Relaxed structures: InPtAgGa

In InPtAgGa, every In atom was replaced by Li, Sc or Cd. Each began in the structure of InPtAgGa, and the atoms and the lattice relaxed within its symmetry.

CdPtAgGa (F-43m), held on the lattice of InPtAgGa, relaxed in PBEsol (VASP):
{"group": "F-43m", "cell": {"a": 6.514}, "sites": [["Ag", "4d", 0.25, 0.25, 0.75], ["Cd", "4b", 0, 0, 0.5], ["Ga", "4c", 0.25, 0.25, 0.25], ["Pt", "4a", 0, 0, 0]]}
